Relaxed structures: Nb5Si3

In Nb5Si3, one Si atom in 12 (site 3 of 3) was replaced by In, Sb or Bi. All runs used one cell of 32 atoms, in which the atoms and the lattice relaxed.

Nb5Si3 (Fmmm), relaxed in vdW-DF2 (VASP):
{"group": "Fmmm", "cell": {"a": 9.473, "b": 9.483, "c": 12.122}, "sites": [["Nb", "8e", 0.25, 0.25, 0], ["Nb", "16m", 0, 0.1654, 0.1491], ["Nb", "16n", 0.166, 0, 0.3505], ["Si", "8f", 0.25, 0.25, 0.25], ["Si", "8g", 0.1296, 0, 0], ["Si", "8h", 0, 0.1293, 0.5]]}

In substituting for Si (site 3 of 3) in Nb5Si3 (Fmmm), 1 in 12, relaxed in r2SCAN (our DFT code):
{"group": "Cmm2", "cell": {"a": 9.373, "b": 11.925, "c": 9.392}, "sites": [["In", "2a", 0, 0, 0.3856], ["Nb", "4d", 0.2418, 0.5, 0.5044], ["Nb", "4d", 0.2493, 0.5, 0.9991], ["Nb", "4e", 0, 0.1487, 0.9162], ["Nb", "4e", 0, 0.1571, 0.596], ["Nb", "4e", 0, 0.3516, 0.0832], ["Nb", "4e", 0, 0.3524, 0.4175], ["Nb", "8f", 0.1662, 0.3511, 0.7504], ["Nb", "8f", 0.1709, 0.152, 0.2423], ["Si", "2a", 0, 0, 0.1165], ["Si", "2b", 0, 0.5, 0.6249], ["Si", "2b", 0, 0.5, 0.8796], ["Si", "4c", 0.25, 0.25, 0.4985], ["Si", "4c", 0.25, 0.25, 0.9966], ["Si", "4d", 0.1289, 0, 0.7492], ["Si", "4d", 0.1295, 0.5, 0.2504]]}

In substituting for Si (site 3 of 3) in Nb5Si3 (Fmmm), 1 in 12, relaxed in PBEsol (our DFT code):
{"group": "Cmm2", "cell": {"a": 9.32, "b": 11.843, "c": 9.336}, "sites": [["In", "2a", 0, 0, 0.3861], ["Nb", "4d", 0.2419, 0.5, 0.5042], ["Nb", "4d", 0.2494, 0.5, 0.9991], ["Nb", "4e", 0, 0.1491, 0.9159], ["Nb", "4e", 0, 0.1575, 0.5964], ["Nb", "4e", 0, 0.3512, 0.0838], ["Nb", "4e", 0, 0.352, 0.417], ["Nb", "8f", 0.1658, 0.3507, 0.7504], ["Nb", "8f", 0.1704, 0.1524, 0.2424], ["Si", "2a", 0, 0, 0.1162], ["Si", "2b", 0, 0.5, 0.6243], ["Si", "2b", 0, 0.5, 0.8803], ["Si", "4c", 0.25, 0.25, 0.4985], ["Si", "4c", 0.25, 0.25, 0.9966], ["Si", "4d", 0.1296, 0, 0.7492], ["Si", "4d", 0.1303, 0.5, 0.2504]]}

In substituting for Si (site 3 of 3) in Nb5Si3 (Fmmm), 1 in 12, relaxed in vdW-DF2 (VASP):
{"group": "Cmm2", "cell": {"a": 9.55, "b": 12.167, "c": 9.568}, "sites": [["In", "2a", 0, 0, 0.387], ["Nb", "4d", 0.2407, 0.5, 0.5048], ["Nb", "4d", 0.2493, 0.5, 0.9989], ["Nb", "4e", 0, 0.1491, 0.9157], ["Nb", "4e", 0, 0.1587, 0.598], ["Nb", "4e", 0, 0.351, 0.0841], ["Nb", "4e", 0, 0.3522, 0.4168], ["Nb", "8f", 0.1654, 0.3505, 0.7505], ["Nb", "8f", 0.1705, 0.1527, 0.2414], ["Si", "2a", 0, 0, 0.1152], ["Si", "2b", 0, 0.5, 0.6249], ["Si", "2b", 0, 0.5, 0.8806], ["Si", "4c", 0.25, 0.25, 0.4983], ["Si", "4c", 0.25, 0.25, 0.996], ["Si", "4d", 0.1297, 0, 0.7491], ["Si", "4d", 0.1305, 0.5, 0.2504]]}

In substituting for Si (site 3 of 3) in Nb5Si3 (Fmmm), 1 in 12, relaxed in HSE06 (our DFT code):
{"group": "Cmm2", "cell": {"a": 9.331, "b": 11.883, "c": 9.349}, "sites": [["In", "2a", 0, 0, 0.3855], ["Nb", "4d", 0.2417, 0.5, 0.5044], ["Nb", "4d", 0.2493, 0.5, 0.9992], ["Nb", "4e", 0, 0.1488, 0.9162], ["Nb", "4e", 0, 0.1571, 0.5958], ["Nb", "4e", 0, 0.3515, 0.0833], ["Nb", "4e", 0, 0.3524, 0.4176], ["Nb", "8f", 0.1661, 0.351, 0.7504], ["Nb", "8f", 0.1708, 0.1522, 0.2424], ["Si", "2a", 0, 0, 0.1164], ["Si", "2b", 0, 0.5, 0.6247], ["Si", "2b", 0, 0.5, 0.8799], ["Si", "4c", 0.25, 0.25, 0.4984], ["Si", "4c", 0.25, 0.25, 0.9966], ["Si", "4d", 0.1291, 0, 0.7492], ["Si", "4d", 0.1298, 0.5, 0.2505]]}

Sb substituting for Si (site 3 of 3) in Nb5Si3 (Fmmm), 1 in 12, relaxed in r2SCAN (our DFT code):
{"group": "Cmm2", "cell": {"a": 9.365, "b": 11.932, "c": 9.399}, "sites": [["Nb", "4d", 0.2427, 0.5, 0.5043], ["Nb", "4d", 0.2489, 0.5, 0.9997], ["Nb", "4e", 0, 0.1493, 0.9146], ["Nb", "4e", 0, 0.1566, 0.5973], ["Nb", "4e", 0, 0.3517, 0.0839], ["Nb", "4e", 0, 0.353, 0.4175], ["Nb", "8f", 0.1663, 0.3512, 0.7503], ["Nb", "8f", 0.1707, 0.1519, 0.2422], ["Sb", "2a", 0, 0, 0.3852], ["Si", "2a", 0, 0, 0.1114], ["Si", "2b", 0, 0.5, 0.6249], ["Si", "2b", 0, 0.5, 0.8797], ["Si", "4c", 0.25, 0.25, 0.4995], ["Si", "4c", 0.25, 0.25, 0.9964], ["Si", "4d", 0.1289, 0.5, 0.2503], ["Si", "4d", 0.1298, 0, 0.7508]]}

Sb substituting for Si (site 3 of 3) in Nb5Si3 (Fmmm), 1 in 12, relaxed in PBEsol (our DFT code):
{"group": "Cmm2", "cell": {"a": 9.31, "b": 11.858, "c": 9.341}, "sites": [["Nb", "4d", 0.2427, 0.5, 0.5042], ["Nb", "4d", 0.2489, 0.5, 0.9998], ["Nb", "4e", 0, 0.1498, 0.9145], ["Nb", "4e", 0, 0.1572, 0.5974], ["Nb", "4e", 0, 0.3512, 0.0843], ["Nb", "4e", 0, 0.3525, 0.4172], ["Nb", "8f", 0.1659, 0.3507, 0.7502], ["Nb", "8f", 0.17, 0.1522, 0.2424], ["Sb", "2a", 0, 0, 0.3859], ["Si", "2a", 0, 0, 0.1111], ["Si", "2b", 0, 0.5, 0.6242], ["Si", "2b", 0, 0.5, 0.8804], ["Si", "4c", 0.25, 0.25, 0.4993], ["Si", "4c", 0.25, 0.25, 0.9965], ["Si", "4d", 0.1297, 0.5, 0.2504], ["Si", "4d", 0.1304, 0, 0.7507]]}

Sb substituting for Si (site 3 of 3) in Nb5Si3 (Fmmm), 1 in 12, relaxed in vdW-DF2 (VASP):
{"group": "Cmm2", "cell": {"a": 9.535, "b": 12.191, "c": 9.577}, "sites": [["Nb", "4d", 0.2417, 0.5, 0.5049], ["Nb", "4d", 0.2489, 0.5, 0.9996], ["Nb", "4e", 0, 0.15, 0.9141], ["Nb", "4e", 0, 0.1591, 0.6002], ["Nb", "4e", 0, 0.351, 0.0847], ["Nb", "4e", 0, 0.3528, 0.4169], ["Nb", "8f", 0.1653, 0.3505, 0.7503], ["Nb", "8f", 0.17, 0.1529, 0.2409], ["Sb", "2a", 0, 0, 0.3874], ["Si", "2a", 0, 0, 0.1099], ["Si", "2b", 0, 0.5, 0.6248], ["Si", "2b", 0, 0.5, 0.8808], ["Si", "4c", 0.25, 0.25, 0.4991], ["Si", "4c", 0.25, 0.25, 0.9958], ["Si", "4d", 0.13, 0.5, 0.2503], ["Si", "4d", 0.1307, 0, 0.7506]]}

Sb substituting for Si (site 3 of 3) in Nb5Si3 (Fmmm), 1 in 12, relaxed in HSE06 (our DFT code):
{"group": "Cmm2", "cell": {"a": 9.322, "b": 11.883, "c": 9.357}, "sites": [["Nb", "4d", 0.2429, 0.5, 0.5042], ["Nb", "4d", 0.2489, 0.5, 0.9998], ["Nb", "4e", 0, 0.1494, 0.9143], ["Nb", "4e", 0, 0.1563, 0.5971], ["Nb", "4e", 0, 0.3515, 0.0842], ["Nb", "4e", 0, 0.3529, 0.4173], ["Nb", "8f", 0.1663, 0.351, 0.7502], ["Nb", "8f", 0.1706, 0.152, 0.2426], ["Sb", "2a", 0, 0, 0.385], ["Si", "2a", 0, 0, 0.1111], ["Si", "2b", 0, 0.5, 0.6245], ["Si", "2b", 0, 0.5, 0.88], ["Si", "4c", 0.25, 0.25, 0.4996], ["Si", "4c", 0.25, 0.25, 0.9965], ["Si", "4d", 0.1293, 0.5, 0.2503], ["Si", "4d", 0.1303, 0, 0.7508]]}

Bi substituting for Si (site 3 of 3) in Nb5Si3 (Fmmm), 1 in 12, relaxed in r2SCAN (our DFT code):
{"group": "Cmm2", "cell": {"a": 9.383, "b": 11.955, "c": 9.427}, "sites": [["Bi", "2a", 0, 0, 0.3888], ["Nb", "4d", 0.2399, 0.5, 0.5057], ["Nb", "4d", 0.2488, 0.5, 0.9995], ["Nb", "4e", 0, 0.1494, 0.9143], ["Nb", "4e", 0, 0.1604, 0.6021], ["Nb", "4e", 0, 0.3517, 0.0837], ["Nb", "4e", 0, 0.3536, 0.4179], ["Nb", "8f", 0.166, 0.3511, 0.7504], ["Nb", "8f", 0.1717, 0.1529, 0.2393], ["Si", "2a", 0, 0, 0.1092], ["Si", "2b", 0, 0.5, 0.6262], ["Si", "2b", 0, 0.5, 0.8802], ["Si", "4c", 0.25, 0.25, 0.4991], ["Si", "4c", 0.25, 0.25, 0.9953], ["Si", "4d", 0.1291, 0.5, 0.2502], ["Si", "4d", 0.1299, 0, 0.7505]]}

Bi substituting for Si (site 3 of 3) in Nb5Si3 (Fmmm), 1 in 12, relaxed in PBEsol (our DFT code):
{"group": "Cmm2", "cell": {"a": 9.33, "b": 11.877, "c": 9.368}, "sites": [["Bi", "2a", 0, 0, 0.3895], ["Nb", "4d", 0.2399, 0.5, 0.5055], ["Nb", "4d", 0.2488, 0.5, 0.9995], ["Nb", "4e", 0, 0.1498, 0.9142], ["Nb", "4e", 0, 0.1609, 0.6023], ["Nb", "4e", 0, 0.3513, 0.0841], ["Nb", "4e", 0, 0.3531, 0.4175], ["Nb", "8f", 0.1656, 0.3507, 0.7504], ["Nb", "8f", 0.1711, 0.1531, 0.2394], ["Si", "2a", 0, 0, 0.109], ["Si", "2b", 0, 0.5, 0.6257], ["Si", "2b", 0, 0.5, 0.8809], ["Si", "4c", 0.25, 0.25, 0.4988], ["Si", "4c", 0.25, 0.25, 0.9953], ["Si", "4d", 0.1298, 0.5, 0.2503], ["Si", "4d", 0.1305, 0, 0.7504]]}

Bi substituting for Si (site 3 of 3) in Nb5Si3 (Fmmm), 1 in 12, relaxed in vdW-DF2 (VASP):
{"group": "Cmm2", "cell": {"a": 9.559, "b": 12.217, "c": 9.612}, "sites": [["Bi", "2a", 0, 0, 0.3914], ["Nb", "4d", 0.2383, 0.5, 0.5064], ["Nb", "4d", 0.2488, 0.5, 0.9993], ["Nb", "4e", 0, 0.15, 0.914], ["Nb", "4e", 0, 0.1638, 0.606], ["Nb", "4e", 0, 0.3511, 0.0845], ["Nb", "4e", 0, 0.3536, 0.4173], ["Nb", "8f", 0.165, 0.3505, 0.7506], ["Nb", "8f", 0.1711, 0.1539, 0.2372], ["Si", "2a", 0, 0, 0.1081], ["Si", "2b", 0, 0.5, 0.6266], ["Si", "2b", 0, 0.5, 0.8814], ["Si", "4c", 0.25, 0.25, 0.4986], ["Si", "4c", 0.25, 0.25, 0.9944], ["Si", "4d", 0.1302, 0.5, 0.2501], ["Si", "4d", 0.1307, 0, 0.7502]]}

Bi substituting for Si (site 3 of 3) in Nb5Si3 (Fmmm), 1 in 12, relaxed in HSE06 (our DFT code):
{"group": "Cmm2", "cell": {"a": 9.34, "b": 11.907, "c": 9.382}, "sites": [["Bi", "2a", 0, 0, 0.3884], ["Nb", "4d", 0.2401, 0.5, 0.5056], ["Nb", "4d", 0.2488, 0.5, 0.9996], ["Nb", "4e", 0, 0.1496, 0.9141], ["Nb", "4e", 0, 0.1599, 0.6017], ["Nb", "4e", 0, 0.3516, 0.0839], ["Nb", "4e", 0, 0.3536, 0.4177], ["Nb", "8f", 0.166, 0.3509, 0.7503], ["Nb", "8f", 0.1717, 0.1531, 0.2398], ["Si", "2a", 0, 0, 0.1091], ["Si", "2b", 0, 0.5, 0.6257], ["Si", "2b", 0, 0.5, 0.8805], ["Si", "4c", 0.25, 0.25, 0.4992], ["Si", "4c", 0.25, 0.25, 0.9954], ["Si", "4d", 0.1295, 0.5, 0.2502], ["Si", "4d", 0.1304, 0, 0.7506]]}
